Relaxed structures: VWCN

Films of VWCN with (11-20) faces were cut to different thicknesses. Each has the bulk's composition, and bare surfaces. The in-plane lattice was held at the bulk's, and all atoms relaxed.

The (11-20) surface of VWCN (R3m), 4.6 Å film, relaxed in PBE (VASP):
12
Lattice="5.2715 -0.0008 0 -1.749 4.961 0 0 0 16.0341" pbc="T T F"
C 4.382 2.466 6.389
N 0.884 4.895 6.591
V 0.787 1.304 6.693
W 2.707 3.657 6.716
C 0.059 0.037 8.017
W 3.572 1.291 8.017
N 1.655 2.411 8.017
V 0.087 3.861 8.017
V 0.787 1.304 9.341
W 2.707 3.657 9.319
N 0.884 4.895 9.443
C 4.382 2.466 9.645

The (11-20) surface of VWCN (R3m), 6.1 Å film, relaxed in PBE (VASP):
16
Lattice="5.2715 -0.0008 0 -1.749 4.961 0 0 0 17.5511" pbc="T T F"
N 0.849 4.959 6.443
C 4.342 2.563 6.513
V 1.063 1.124 6.773
W 2.494 3.797 6.802
W 3.59 1.29 7.843
V -0.05 3.682 7.851
N 1.726 2.406 8.011
C 0.076 0.019 8.067
C -0.798 2.499 9.484
N 0.852 4.887 9.54
V 0.825 1.202 9.7
W 2.715 3.771 9.708
W 3.368 1.317 10.749
V 0.188 3.605 10.778
C 5.216 0.083 11.038
N 1.723 2.478 11.109

The (11-20) surface of VWCN (R3m), 7.6 Å film, relaxed in PBE (VASP):
20
Lattice="5.2715 -0.0008 0 -1.749 4.961 0 0 0 19.0682" pbc="T T F"
C -0.798 2.538 6.365
N 0.872 4.95 6.591
W 2.758 3.645 6.708
V 0.82 1.394 6.752
W 3.587 1.323 7.811
V 0.046 3.879 7.854
N 1.69 2.455 8.039
C 3.522 4.952 7.988
V 0.614 1.023 9.534
C 4.405 2.359 9.534
W 2.699 3.467 9.534
N 0.775 4.885 9.534
N 1.69 2.455 11.029
C 3.522 4.952 11.08
V 0.046 3.879 11.214
W 3.587 1.323 11.257
V 0.82 1.394 12.316
W 2.758 3.645 12.36
N 0.872 4.95 12.478
C -0.798 2.538 12.703

The (11-20) surface of VWCN (R3m), 9.1 Å film, relaxed in PBE (VASP):
24
Lattice="5.2715 -0.0008 0 -1.749 4.961 0 0 0 20.5852" pbc="T T F"
N 2.588 0.005 6.447
C 4.345 2.582 6.488
V 1.064 1.172 6.778
W 2.477 3.787 6.793
W 3.624 1.294 7.79
V -0.075 3.701 7.852
C 0.075 0.026 8.03
N 1.758 2.4 8.081
C -0.819 2.472 9.436
V 0.713 1.23 9.602
W 2.733 3.702 9.605
N 0.892 4.911 9.588
W 3.607 1.221 10.98
N 1.766 2.43 10.997
V -0.162 3.711 10.983
C -1.693 4.953 11.149
N 0.883 4.88 12.504
C -0.799 2.506 12.555
V 0.8 1.22 12.733
W 2.75 3.775 12.795
W 3.352 1.307 13.792
V 0.189 3.652 13.808
C 5.219 0.102 14.097
N 1.713 2.485 14.138
